Relaxed structures: Au5Cu

In Au5Cu, every Au atom was replaced by Cd or Hg. Each began in the structure of Au5Cu, and the atoms and the lattice relaxed within its symmetry.

Au5Cu (P4/mmm), relaxed in r2SCAN+D4+SOC:
{"group": "P4/mmm", "cell": {"a": 2.861, "c": 11.884}, "sites": [["Au", "1d", 0.5, 0.5, 0.5], ["Au", "2g", 0, 0, 0.3241], ["Au", "2h", 0.5, 0.5, 0.1462], ["Cu", "1a", 0, 0, 0]]}

Cd5Cu (P4/mmm), relaxed in PBEsol:
{"group": "P4/mmm", "cell": {"a": 3.061, "c": 12.177}, "sites": [["Cd", "1d", 0.5, 0.5, 0.5], ["Cd", "2g", 0, 0, 0.3188], ["Cd", "2h", 0.5, 0.5, 0.1366], ["Cu", "1a", 0, 0, 0]]}

Cd5Cu (P4/mmm), relaxed in r2SCAN+D4+SOC:
{"group": "P4/mmm", "cell": {"a": 3.075, "c": 12.219}, "sites": [["Cd", "1d", 0.5, 0.5, 0.5], ["Cd", "2g", 0, 0, 0.3187], ["Cd", "2h", 0.5, 0.5, 0.1362], ["Cu", "1a", 0, 0, 0]]}

Hg5Cu (P4/mmm), unstable to distortion according to a learned potential, relaxed in PBEsol:
{"group": "P4/mmm", "cell": {"a": 3.055, "c": 13.327}, "sites": [["Cu", "1a", 0, 0, 0], ["Hg", "1d", 0.5, 0.5, 0.5], ["Hg", "2g", 0, 0, 0.3128], ["Hg", "2h", 0.5, 0.5, 0.1279]]}

Hg5Cu (P4/mmm), unstable to distortion according to a learned potential, relaxed in r2SCAN+D4+SOC:
{"group": "P4/mmm", "cell": {"a": 3.043, "c": 13.805}, "sites": [["Cu", "1a", 0, 0, 0], ["Hg", "1d", 0.5, 0.5, 0.5], ["Hg", "2g", 0, 0, 0.309], ["Hg", "2h", 0.5, 0.5, 0.1242]]}

Hg5Cu (P4/mmm), unstable to distortion according to a learned potential, relaxed in HSE06:
{"group": "P4/mmm", "cell": {"a": 3.135, "c": 13.683}, "sites": [["Cu", "1a", 0, 0, 0], ["Hg", "1d", 0.5, 0.5, 0.5], ["Hg", "2g", 0, 0, 0.3099], ["Hg", "2h", 0.5, 0.5, 0.1261]]}

Cd5Cu (P4/mmm), held on the lattice of Au5Cu, relaxed in r2SCAN:
{"group": "P4/mmm", "cell": {"a": 2.881, "c": 11.951}, "sites": [["Cd", "1d", 0.5, 0.5, 0.5], ["Cd", "2g", 0, 0, 0.3216], ["Cd", "2h", 0.5, 0.5, 0.1423], ["Cu", "1a", 0, 0, 0]]}

Cd5Cu (P4/mmm), held on the lattice of Au5Cu, relaxed in PBEsol:
{"group": "P4/mmm", "cell": {"a": 2.855, "c": 11.835}, "sites": [["Cd", "1d", 0.5, 0.5, 0.5], ["Cd", "2g", 0, 0, 0.3219], ["Cd", "2h", 0.5, 0.5, 0.1432], ["Cu", "1a", 0, 0, 0]]}

Cd5Cu (P4/mmm), held on the lattice of Au5Cu, relaxed in r2SCAN+D4+SOC:
{"group": "P4/mmm", "cell": {"a": 2.861, "c": 11.878}, "sites": [["Cd", "1d", 0.5, 0.5, 0.5], ["Cd", "2g", 0, 0, 0.3217], ["Cd", "2h", 0.5, 0.5, 0.1428], ["Cu", "1a", 0, 0, 0]]}
